Relaxed structures: WSiC2

In WSiC2, every Si atom was replaced by Ti, V or Ge. Each began in the structure of WSiC2, and the atoms and the lattice relaxed within its symmetry.

WTiC2 (P-4m2), relaxed in r2SCAN (our DFT code):
{"group": "P-4m2", "cell": {"a": 3.306, "c": 4.721}, "sites": [["C", "2g", 0, 0.5, 0.2392], ["Ti", "1c", 0.5, 0.5, 0.5], ["W", "1a", 0, 0, 0]]}

WTiC2 (P-4m2), relaxed in PBEsol (our DFT code):
{"group": "P-4m2", "cell": {"a": 3.29, "c": 4.695}, "sites": [["C", "2g", 0, 0.5, 0.2407], ["Ti", "1c", 0.5, 0.5, 0.5], ["W", "1a", 0, 0, 0]]}

WTiC2 (P-4m2), relaxed in PBE (GPAW):
{"group": "P-4m2", "cell": {"a": 3.318, "c": 4.738}, "sites": [["C", "2g", 0, 0.5, 0.2395], ["Ti", "1c", 0.5, 0.5, 0.5], ["W", "1a", 0, 0, 0]]}

WTiC2 (P-4m2), relaxed in SCAN (VASP):
{"group": "P-4m2", "cell": {"a": 3.302, "c": 4.707}, "sites": [["C", "2g", 0, 0.5, 0.239], ["Ti", "1c", 0.5, 0.5, 0.5], ["W", "1a", 0, 0, 0]]}

WVC2 (P-4m2), relaxed in PBEsol (our DFT code):
{"group": "P-4m2", "cell": {"a": 3.232, "c": 4.564}, "sites": [["C", "2g", 0, 0.5, 0.2574], ["V", "1c", 0.5, 0.5, 0.5], ["W", "1a", 0, 0, 0]]}

WVC2 (P-4m2), relaxed in PBE (GPAW):
{"group": "P-4m2", "cell": {"a": 3.264, "c": 4.61}, "sites": [["C", "2g", 0, 0.5, 0.255], ["V", "1c", 0.5, 0.5, 0.5], ["W", "1a", 0, 0, 0]]}

WVC2 (P-4m2), relaxed in SCAN (VASP):
{"group": "P-4m2", "cell": {"a": 3.239, "c": 4.582}, "sites": [["C", "2g", 0, 0.5, 0.2556], ["V", "1c", 0.5, 0.5, 0.5], ["W", "1a", 0, 0, 0]]}

WGeC2 (P-4m2), relaxed in PBEsol (our DFT code):
{"group": "P-4m2", "cell": {"a": 3.237, "c": 4.836}, "sites": [["C", "2g", 0, 0.5, 0.2499], ["Ge", "1c", 0.5, 0.5, 0.5], ["W", "1a", 0, 0, 0]]}

WGeC2 (P-4m2), relaxed in PBE (GPAW):
{"group": "P-4m2", "cell": {"a": 3.279, "c": 4.87}, "sites": [["C", "2g", 0, 0.5, 0.2465], ["Ge", "1c", 0.5, 0.5, 0.5], ["W", "1a", 0, 0, 0]]}

WGeC2 (P-4m2), relaxed in SCAN (VASP):
{"group": "P-4m2", "cell": {"a": 3.262, "c": 4.83}, "sites": [["C", "2g", 0, 0.5, 0.2464], ["Ge", "1c", 0.5, 0.5, 0.5], ["W", "1a", 0, 0, 0]]}

WTiC2 (P-4m2), held on the lattice of WSiC2, relaxed in r2SCAN (our DFT code):
{"group": "P-4m2", "cell": {"a": 3.151, "c": 4.755}, "sites": [["C", "2g", 0, 0.5, 0.2439], ["Ti", "1c", 0.5, 0.5, 0.5], ["W", "1a", 0, 0, 0]]}

WTiC2 (P-4m2), held on the lattice of WSiC2, relaxed in PBEsol (our DFT code):
{"group": "P-4m2", "cell": {"a": 3.137, "c": 4.753}, "sites": [["C", "2g", 0, 0.5, 0.245], ["Ti", "1c", 0.5, 0.5, 0.5], ["W", "1a", 0, 0, 0]]}

WTiC2 (P-4m2), held on the lattice of WSiC2, relaxed in PBE (GPAW):
{"group": "P-4m2", "cell": {"a": 3.164, "c": 4.787}, "sites": [["C", "2g", 0, 0.5, 0.2439], ["Ti", "1c", 0.5, 0.5, 0.5], ["W", "1a", 0, 0, 0]]}

WTiC2 (P-4m2), held on the lattice of WSiC2, relaxed in SCAN (VASP):
{"group": "P-4m2", "cell": {"a": 3.144, "c": 4.741}, "sites": [["C", "2g", 0, 0.5, 0.2439], ["Ti", "1c", 0.5, 0.5, 0.5], ["W", "1a", 0, 0, 0]]}
